Orthorhombic LaBi2 from first principles

LaBi2 was modelled from LaSn2 (Cmmm) by replacing Sn by Bi.

How was it computed?
VASP relaxed the cell in PBEsol, with PBE PAW potentials (La, Bi_d), a 450 eV cutoff, Gaussian smearing of 0.1 eV. A copy was also relaxed with the machine-learned potential MACE-MPA-0.

Computing times, on virtual CPUs of a shared server
Method | k-points | One run
PBEsol (VASP) | 9×9×8 | 2.4 min on 6 CPUs
MS2 (VASP) | 9×9×8 | 6.8 min on 4 CPUs
MACE-MPA-0 | n/a | under 1 s on 1 CPU
One run is the wall time to compute the 6-atom cell from scratch, at fixed geometry with those k-points, plus any analysis of its bands, orbitals and charges, which differs between methods.

The density of states is a broadened average over interpolated bands, and can be 20% or more from the value at the Fermi level itself.

What does the calculation predict?
Property | PBEsol | MACE-MPA-0
Formation energy (eV/atom) | −0.772 | −0.749
Volume per atom (Å³) | 30.88 | 32.80
Bulk modulus (GPa) | n/a | 48
Density of states at E_F (states/eV per atom) | 0.53 | n/a
Highest phonon at Γ (cm⁻¹) | n/a | 105

It has no band gap in PBEsol.

What is known of its stability?
At 0 K, local-orbital PBE+D3(BJ) in the program CP2K finds almost no stiffness against one strain.

Where are the atoms?
data_LaBi2
_symmetry_space_group_name_H-M 'Cmmm'
_symmetry_Int_Tables_number 65
_cell_length_a 4.678
_cell_length_b 16.993
_cell_length_c 4.662
_cell_angle_alpha 90
_cell_angle_beta 90
_cell_angle_gamma 90
loop_
_atom_site_label
_atom_site_fract_x
_atom_site_fract_y
_atom_site_fract_z
Bi1 0 0.5 0
Bi2 0 0 0.5
Bi3 0 0.318 0.5
La1 0 0.1448 0